NbCrAlC (P63mc)

NbCrAlC was built from TiCrAlC (P63mc; itself made from Ti2AlC by substitution) by replacing Ti by Nb.

We optimised the atoms and lattice with plane-wave PBE in VASP, keeping the symmetry. For comparison we relaxed it with the machine-learned potential PET-OMat-S.

Computing times, on virtual CPUs of a shared server
Method | k-points | One run
PBE (VASP) | 16×16×3 | 2.2 min on 1 CPU
PET-OMat-S | n/a | under 1 s on 1 CPU
One run is the wall time to compute the 8-atom cell from scratch, at fixed geometry with those k-points, plus any analysis of its bands, orbitals and charges, which differs between methods.

The density of states is a broadened average over interpolated bands, and can be 20% or more from the value at the Fermi level itself. The properties listed below are for a state with no moment on Cr. The formation energy's elemental references include diamond-cubic C.

The crystal is hexagonal (P63mc). Its primitive cell in extended XYZ format, in Å:
8
Lattice="1.5013 -2.6003 0 -3.0025 0 0 0 0 -13.244" pbc="T T T"
C 0 0 -0.166
C 0 0 -6.788
Al -1.501 -0.867 -3.169
Al 0 -1.734 -9.791
Nb -1.501 -0.867 -12.09
Nb 0 -1.734 -5.468
Cr 0 -1.734 -1.13
Cr -1.501 -0.867 -7.752

Property | Method and value
Formation energy (eV/atom) | PBE gives −0.343, PET-OMat-S gives −0.312
Volume per atom (Å³) | PBE gives 12.93, PET-OMat-S gives 13.10
Bulk modulus (GPa) | PET-OMat-S gives 155
Density of states at E_F (states/eV per atom) | PBE gives 0.56

It has no band gap in PBE, and the states at the Fermi level are mainly Cr d and Nb d.

At 0 K, PET-OMat-S finds no imaginary vibration in a supercell of 32 atoms.